Relaxed structures: ScNbCS

A uniaxial stress strained ScNbCS along [0001]. Positive strain is tensile. The atoms and the rest of the lattice relaxed, so that the only stress is the imposed one.

ScNbCS (R3m), -0.8% uniaxial strain along [0001], relaxed in r2SCAN (VASP):
{"group": "R3m", "cell": {"a": 3.353, "c": 17.654}, "sites": [["C", "3a", 0, 0, 0.4965], ["Nb", "3a", 0, 0, 0.7678], ["S", "3a", 0, 0, 0.0034], ["Sc", "3a", 0, 0, 0.2323]]}

ScNbCS (R3m), -0.8% uniaxial strain along [0001], relaxed in PBEsol (GPAW):
{"group": "R3m", "cell": {"a": 3.311, "c": 17.488}, "sites": [["C", "3a", 0, 0, 0.497], ["Nb", "3a", 0, 0, 0.7672], ["S", "3a", 0, 0, 0.0033], ["Sc", "3a", 0, 0, 0.2325]]}

ScNbCS (R3m), -1.6% uniaxial strain along [0001], relaxed in r2SCAN (VASP):
{"group": "R3m", "cell": {"a": 3.36, "c": 17.512}, "sites": [["C", "3a", 0, 0, 0.4965], ["Nb", "3a", 0, 0, 0.7677], ["S", "3a", 0, 0, 0.0033], ["Sc", "3a", 0, 0, 0.2326]]}

ScNbCS (R3m), -1.6% uniaxial strain along [0001], relaxed in PBEsol (GPAW):
{"group": "R3m", "cell": {"a": 3.318, "c": 17.347}, "sites": [["C", "3a", 0, 0, 0.503], ["Nb", "3a", 0, 0, 0.2329], ["S", "3a", 0, 0, 0.9969], ["Sc", "3a", 0, 0, 0.7672]]}

ScNbCS (R3m), -2.4% uniaxial strain along [0001], relaxed in r2SCAN (VASP):
{"group": "R3m", "cell": {"a": 3.366, "c": 17.369}, "sites": [["C", "3a", 0, 0, 0.4965], ["Nb", "3a", 0, 0, 0.7675], ["S", "3a", 0, 0, 0.0031], ["Sc", "3a", 0, 0, 0.2328]]}

ScNbCS (R3m), -2.4% uniaxial strain along [0001], relaxed in PBEsol (GPAW):
{"group": "R3m", "cell": {"a": 3.325, "c": 17.206}, "sites": [["C", "3a", 0, 0, 0.5029], ["Nb", "3a", 0, 0, 0.2331], ["S", "3a", 0, 0, 0.997], ["Sc", "3a", 0, 0, 0.7669]]}

ScNbCS (R3m), -2.4% uniaxial strain along [0001], other dimensions held, relaxed in r2SCAN (VASP):
{"group": "R3m", "cell": {"a": 3.347, "c": 17.369}, "sites": [["C", "3a", 0, 0, 0.4967], ["Nb", "3a", 0, 0, 0.7674], ["S", "3a", 0, 0, 0.003], ["Sc", "3a", 0, 0, 0.2329]]}

ScNbCS (R3m), -2.4% uniaxial strain along [0001], other dimensions held, relaxed in PBEsol (GPAW):
{"group": "R3m", "cell": {"a": 3.304, "c": 17.206}, "sites": [["C", "3a", 0, 0, 0.5028], ["Nb", "3a", 0, 0, 0.2333], ["S", "3a", 0, 0, 0.9972], ["Sc", "3a", 0, 0, 0.7668]]}
